Tetragonal MoZrCrRu from first principles

This crystal was modelled from TaNbCrRu (P4mm) by replacing Nb by Zr, then replacing Ta by Mo.

r2SCAN: meta-GGA DFT (our DFT code), gave the structure
HSE06: hybrid DFT (our DFT code), relaxed for itself
PBEsol: plane-wave DFT (our DFT code), relaxed for itself
MACE-MPA-0: machine-learned potential, relaxed for itself

Computing times, on virtual CPUs of a shared AMD EPYC server
Method | k-points | One run
r2SCAN (our DFT code) | 12×12×6 | 56 s on 1 CPU
r2SCAN (VASP) | 12×12×6 | not given
PBEsol (our DFT code) | 12×12×6 | 27 s on 1 CPU
LAK (VASP) | 12×12×6 | not given
OFR2 (VASP) | 12×12×6 | not given
HSE06 (our DFT code) | 10×10×5 | 1.7 min on 2 CPUs
RPA@PBEsol (VASP) | n/a | not given
MACE-MPA-0 | n/a | under 1 s on 1 CPU
PBEsol+DMFT (w2dynamics) | 18×18×8 | not given
One run is the wall time to compute the 4-atom cell from scratch, at fixed geometry with those k-points, plus any analysis of its bands, orbitals and charges, which differs between methods. The RPA's time for a cell covers about twenty starts of its program, on the primitive cell and several k-meshes, which count as one run. DMFT's k-points and times are for primitive cells, which can have fewer atoms, and one run covers its bands and all the iterations of its loop.

The properties listed below are for a state with no moment on Cr. The Fermi velocity is from interpolated bands, which at times puts it 10 to 20% too low. HSE06 tends to make a metal's bands too wide and its moments too large, so a GGA is often nearer to measurement. The density of states is a broadened average over interpolated bands, and can be 20% or more from the value at the Fermi level itself.

The crystal is tetragonal, P4mm (No. 99), with a = 3.116 Å, c = 6.374 Å. Its sites are Cr 1b (1/2, 1/2, 0.218); Zr 1a (0, 0, 0.487); Ru 1b (1/2, 1/2, 0.753); Mo 1a (0, 0, 0.004).

Property | Method and value
Formation energy (eV/atom) | r2SCAN gives −0.020, HSE06 gives 0.093, PBEsol gives −0.057, MACE-MPA-0 gives −0.026
Volume per atom (Å³) | r2SCAN gives 15.47, HSE06 gives 15.27, PBEsol gives 15.11, MACE-MPA-0 gives 15.59
Bulk modulus (GPa) | PBEsol gives 222, MACE-MPA-0 gives 199
Density of states at E_F (states/eV per atom) | r2SCAN gives 0.46, HSE06 gives 0.34, PBEsol gives 0.50
Shear modulus (GPa) | PBEsol gives 77, MACE-MPA-0 gives 62
Debye temperature from elasticity (K) | PBEsol gives 389, MACE-MPA-0 gives 351
Highest phonon at Γ (cm⁻¹) | r2SCAN gives 302, HSE06 gives 321, PBEsol gives 297, MACE-MPA-0 gives 197
Mean Fermi velocity (10⁵ m/s) | r2SCAN gives 3.5, HSE06 gives 4.4, PBEsol gives 3.3

It has no band gap in r2SCAN, and the states at the Fermi level are mainly Mo d, Ru d and Cr d. It has none in HSE06 either. Dynamical mean-field theory (PBEsol+DMFT in w2dynamics; U = 4.5 eV and J = 0.7 eV on Cr d; U = 3.2 eV and J = 0.53 eV on Mo d; U = 4.7 eV and J = 0.62 eV on Ru d) describes the paramagnet at 600 K. Such results depend on U and J. The paramagnet is a Fermi liquid. It has a mass enhancement of 1.2 and no large unscreened d moment.

At 0 K, r2SCAN finds no imaginary vibration at the zone centre. The RPA's numerical error is about 5 meV per atom in a crystal with a clear gap and 15 in one without (40 in a magnetic metal), or at times three times that, so it doesn't resolve smaller differences. Its formation energies count from magnetic elements whose own energies can be 0.1 to 0.2 eV per atom off. In RPA@PBEsol (VASP), at the r2SCAN geometry and so with some strain energy, this crystal's formation energy from the elements is −0.084 eV/atom.